Computed properties of TaAuAl (P4/nmm)

The starting structure is a calculated one from the Alexandria database (agm005647896).

How was it computed?
r2SCAN: meta-GGA DFT (our DFT code), gave the structure
PBEsol: plane-wave DFT (our DFT code), relaxed for itself

Computing times, on virtual CPUs of a shared AMD EPYC server
Method | k-points | One run
r2SCAN (our DFT code) | 12×12×5 | 51 s on 1 CPU
PBEsol (our DFT code) | 12×12×5 | 42 s on 1 CPU
rMS-RPBEl (VASP) | 12×12×5 | not given
r2SCAN+SOC (our DFT code) | 12×12×5 | 1.9 min on 1 CPU
HSE06 (our DFT code) | 10×10×4 | 2.1 min on 4 CPUs
sX-LDA (VASP) | 10×10×4 | not given
One run is the wall time to compute the 6-atom cell from scratch, at fixed geometry with those k-points, plus any analysis of its bands, orbitals and charges, which differs between methods. sX-LDA (VASP) takes its exact exchange from every second k-point along each axis.

The plasma energy is the unscreened one, from the bands' slopes on the Fermi surface, which was sampled on a fine grid of its own, and not on the k-mesh. It is not the plasmon's energy, which is shifted by transitions between bands. Among metals that have been measured, Drude fits to optical data mostly come within 10% of such values for simple and noble metals. They are up to about 40% lower for transition metals and their compounds, and lower still for strongly correlated ones. The mean over directions is a root mean square, and can be far from the value in any one direction: here the values in the basal plane and along c differ by a factor of up to 1.8. Spin-orbit coupling can matter with Au and Ta: in tests on metals with 5d elements, it lowered the plasma energy by 5% typically and 17% at most. The resistivity is only the part that phonons cause in a perfect, ordered crystal, by the Boltzmann equation with harmonic phonons and no thermal expansion. In tests, half of 74 compounds measured 1.1 to 2 times r2SCAN's value, or 1.2 to 2.1 times PBEsol's, in part from their defects. A quarter measured more, carbides often several times as much, and a few about a third less than was computed. Spin-orbit coupling is left out, and can matter with Au or Ta: in tests with Ta, W, Re, Ir and Pt, leaving it out put the resistivity 4 to 36% low. The mean over directions is the inverse of the mean conductivity, and is near a polycrystal's value.

Where are the atoms?
The crystal is tetragonal (P4/nmm). Its primitive cell in fractional coordinates:
a, b, c = 3.414, 3.414, 8.781 Å; α, β, γ = 90°, 90°, 90°
Al 0.5 0 0.7429
Al 0 0.5 0.2571
Ta 0.5 0 0.0718
Ta 0 0.5 0.9282
Au 0.5 0 0.3962
Au 0 0.5 0.6038

What does the calculation predict?
Method | Formation energy (eV/atom) | Volume per atom (Å³) | Resistivity from phonons at 300 K (mean over directions), in μΩ cm | Drude plasma energy (mean over directions), in eV
r2SCAN | −0.258 | 17.06 | 27.7 | 4.70
PBEsol | −0.260 | 16.78 | 27.8 | 4.60

It has no band gap in r2SCAN. It has none in HSE06 or sX-LDA either.

What is known of its stability?
At 0 K, r2SCAN finds no imaginary vibration in a supercell of 192 atoms, though the machine-learned potential PET-OMat-S finds it unstable, with imaginary vibration in a supercell of 24 atoms (down to 31i cm⁻¹).